Relaxed structures: Pb3Se2Te

In Pb3Se2Te, every Pb atom was replaced by Sr or Ba. Each began in the structure of Pb3Se2Te, and the atoms and the lattice relaxed within its symmetry.

Pb3Se2Te (P-3m1), relaxed in PBEsol (VASP):
{"group": "P-3m1", "cell": {"a": 4.395, "c": 10.756}, "sites": [["Pb", "1a", 0, 0, 0], ["Pb", "2d", "1/3", "2/3", 0.6812], ["Se", "2d", "1/3", "2/3", 0.16], ["Te", "1b", 0, 0, 0.5]]}

Pb3Se2Te (P-3m1), relaxed in LDA (our DFT code):
{"group": "P-3m1", "cell": {"a": 4.352, "c": 10.645}, "sites": [["Pb", "1a", 0, 0, 0], ["Pb", "2d", "1/3", "2/3", 0.6814], ["Se", "2d", "1/3", "2/3", 0.1598], ["Te", "1b", 0, 0, 0.5]]}

Pb3Se2Te (P-3m1), relaxed in TM (VASP):
{"group": "P-3m1", "cell": {"a": 4.418, "c": 10.797}, "sites": [["Pb", "1a", 0, 0, 0], ["Pb", "2d", "1/3", "2/3", 0.6811], ["Se", "2d", "1/3", "2/3", 0.1599], ["Te", "1b", 0, 0, 0.5]]}

Sr3Se2Te (P-3m1), relaxed in PBEsol (VASP):
{"group": "P-3m1", "cell": {"a": 4.479, "c": 11.011}, "sites": [["Se", "2d", "1/3", "2/3", 0.1599], ["Sr", "1a", 0, 0, 0], ["Sr", "2d", "1/3", "2/3", 0.6806], ["Te", "1b", 0, 0, 0.5]]}

Sr3Se2Te (P-3m1), relaxed in LDA (our DFT code):
{"group": "P-3m1", "cell": {"a": 4.418, "c": 10.861}, "sites": [["Se", "2d", "1/3", "2/3", 0.1598], ["Sr", "1a", 0, 0, 0], ["Sr", "2d", "1/3", "2/3", 0.6808], ["Te", "1b", 0, 0, 0.5]]}

Sr3Se2Te (P-3m1), relaxed in TM (VASP):
{"group": "P-3m1", "cell": {"a": 4.503, "c": 11.07}, "sites": [["Se", "2d", "1/3", "2/3", 0.1599], ["Sr", "1a", 0, 0, 0], ["Sr", "2d", "1/3", "2/3", 0.6805], ["Te", "1b", 0, 0, 0.5]]}

Ba3Se2Te (P-3m1), relaxed in PBEsol (VASP):
{"group": "P-3m1", "cell": {"a": 4.717, "c": 11.595}, "sites": [["Ba", "1a", 0, 0, 0], ["Ba", "2d", "1/3", "2/3", 0.68], ["Se", "2d", "1/3", "2/3", 0.1602], ["Te", "1b", 0, 0, 0.5]]}

Ba3Se2Te (P-3m1), relaxed in LDA (our DFT code):
{"group": "P-3m1", "cell": {"a": 4.666, "c": 11.468}, "sites": [["Ba", "1a", 0, 0, 0], ["Ba", "2d", "1/3", "2/3", 0.6802], ["Se", "2d", "1/3", "2/3", 0.1601], ["Te", "1b", 0, 0, 0.5]]}

Ba3Se2Te (P-3m1), relaxed in TM (VASP):
{"group": "P-3m1", "cell": {"a": 4.753, "c": 11.677}, "sites": [["Ba", "1a", 0, 0, 0], ["Ba", "2d", "1/3", "2/3", 0.6799], ["Se", "2d", "1/3", "2/3", 0.1602], ["Te", "1b", 0, 0, 0.5]]}

Ba3Se2Te (P-3m1), held on the lattice of Pb3Se2Te, relaxed in PBEsol (VASP):
{"group": "P-3m1", "cell": {"a": 4.395, "c": 10.756}, "sites": [["Ba", "1a", 0, 0, 0], ["Ba", "2d", "1/3", "2/3", 0.6814], ["Se", "2d", "1/3", "2/3", 0.1597], ["Te", "1b", 0, 0, 0.5]]}

Ba3Se2Te (P-3m1), held on the lattice of Pb3Se2Te, relaxed in LDA (our DFT code):
{"group": "P-3m1", "cell": {"a": 4.352, "c": 10.645}, "sites": [["Ba", "1a", 0, 0, 0], ["Ba", "2d", "1/3", "2/3", 0.6816], ["Se", "2d", "1/3", "2/3", 0.1596], ["Te", "1b", 0, 0, 0.5]]}

Ba3Se2Te (P-3m1), held on the lattice of Pb3Se2Te, relaxed in r2SCAN (our DFT code):
{"group": "P-3m1", "cell": {"a": 4.453, "c": 10.896}, "sites": [["Ba", "1a", 0, 0, 0], ["Ba", "2d", "1/3", "2/3", 0.6814], ["Se", "2d", "1/3", "2/3", 0.1595], ["Te", "1b", 0, 0, 0.5]]}

Ba3Se2Te (P-3m1), held on the lattice of Pb3Se2Te, relaxed in TM (VASP):
{"group": "P-3m1", "cell": {"a": 4.418, "c": 10.797}, "sites": [["Ba", "1a", 0, 0, 0], ["Ba", "2d", "1/3", "2/3", 0.6813], ["Se", "2d", "1/3", "2/3", 0.1597], ["Te", "1b", 0, 0, 0.5]]}
